Magnetic moments of Ni2PbSn2O8 (R-3m)

The starting structure is that of Pb3V2O8 (R-3m), with V replaced by Ni, and the Pb on one of its sites replaced by Sn.

VASP relaxed the atoms and the lattice in PBE+U, with PBE PAW potentials (O, Ni_pv, Sn_d, Pb_d), a 520 eV cutoff, Gaussian smearing of 0.05 eV, U = 6.2 eV on Ni d and 4×4×2 k-points along the computed cell's own vectors. r2SCAN was run once at that geometry, with no U, from the same starting spins. The spins are collinear and spin–orbit coupling is left out, so no moment has an orbital part. An atom's moment is the part within a sphere round it, so the atoms' moments needn't add up to the cell's. In a test, such moments on V to Ni lay typically 0.2 to 0.4 μB from measured ordered moments. In a test, a search of spin orders like the one below ended with antiparallel spins for three in four known antiferromagnets, and with parallel ones for seven in eight ferromagnets.

Computing times, on virtual CPUs of a shared Intel Xeon server
Method | k-points | Work | Runs | Total CPU time
PBE+U (VASP) | 4×4×2 | 1 cell of 26 atoms, relaxed | 18 | 16 h
r2SCAN (VASP) | 4×4×2 | 1 cell of 26 atoms, fixed geometry | 1 | 2.9 h
A total includes any relaxation, mostly from another method's geometry, and further runs for band edges, spin states, other properties or references, whose cells and meshes can differ.

A machine-learned potential finds that the relaxed structure, once disturbed, distorts and gains about 312 meV per atom or more. The atoms moved far, or the cell changed much in shape, as it relaxed. So its bonds may not be those of the starting structure. In a metal, r2SCAN tends to overstate moments. The PBE+U formation energy is against the pure elements, each relaxed by the same method but with no U on Ni. It includes the fitted corrections of Wang et al. (2021) that the Materials Project uses: −0.687 eV for each O and −2.541 eV for each Ni. In a test on known compounds, such values lay typically 0.05 eV per atom from measured enthalpies, and over 0.18 in one case of ten. It doesn't show whether the crystal is stable against other compounds.

Property | Method and value
Net spin moment of the 26-atom cell | PBE+U gives 0.00 μB, r2SCAN gives 0.00 μB
Formation energy | PBE+U gives −1.208 eV/atom
Volume | PBE+U gives 13.51 Å³ per atom

In PBE+U the state given has antiparallel spins that cancel, and no gap or one of under 0.1 eV. Its spins started with sizes of 3 μB on Ni. The cell was doubled to hold this order. The crystal was first relaxed from a start with parallel spins, and two other patterns of signs were then tried at that geometry. The lower lay 8 meV per atom of Ni below the first state, so it was relaxed in its turn and is the one given. The first had parallel spins, with a net moment of 8.01 μB for this cell. So small a difference leaves the true order open. The relaxation kept the symmetry of the atoms and their starting spins. Any distortions of under 0.02 Å were then averaged out.

The crystal is trigonal (R-3m). Its 26-atom cell in fractional coordinates:
a, b, c = 5.998, 6.617, 10.389 Å; α, β, γ = 105.17°, 90°, 63.05°
O 0.0639 0.8722 0.6454
O 0.4361 0.1278 0.8546
O 0.8502 0.2996 0.8993
O 0.5762 0.2996 0.6253
O 0.1242 0.2996 0.6253
O 0.9238 0.7004 0.8747
O 0.6498 0.7004 0.6007
O 0.3758 0.7004 0.8747
O 0.5639 0.8722 0.1454
O 0.9361 0.1278 0.3546
O 0.3502 0.2996 0.3993
O 0.0762 0.2996 0.1253
O 0.6242 0.2996 0.1253
O 0.4238 0.7004 0.3747
O 0.1498 0.7004 0.1007
O 0.8758 0.7004 0.3747
Ni 0.897 0.2059 0.701
Ni 0.603 0.7941 0.799
Ni 0.397 0.2059 0.201
Ni 0.103 0.7941 0.299
Sn 0.2314 0.5372 0.5895
Sn 0.2686 0.4628 0.9105
Sn 0.7314 0.5372 0.0895
Sn 0.7686 0.4628 0.4105
Pb 0 0 0
Pb 0.5 0 0.5

Spin moments in μB, in the same order of atoms:
PBE+U: 0.04 0.04 0.01 0.02 0.02 0.02 0.01 0.02 −0.04 −0.04 −0.01 −0.02 −0.02 −0.02 −0.01 −0.02 1.80 1.80 −1.80 −1.80 0.00 0.00 0.00 0.00 0.00 0.00
r2SCAN: 0.09 0.09 0.04 0.06 0.06 0.06 0.04 0.06 −0.09 −0.09 −0.04 −0.06 −0.06 −0.06 −0.04 −0.06 1.70 1.70 −1.70 −1.70 −0.01 −0.01 0.01 0.01 0.00 0.00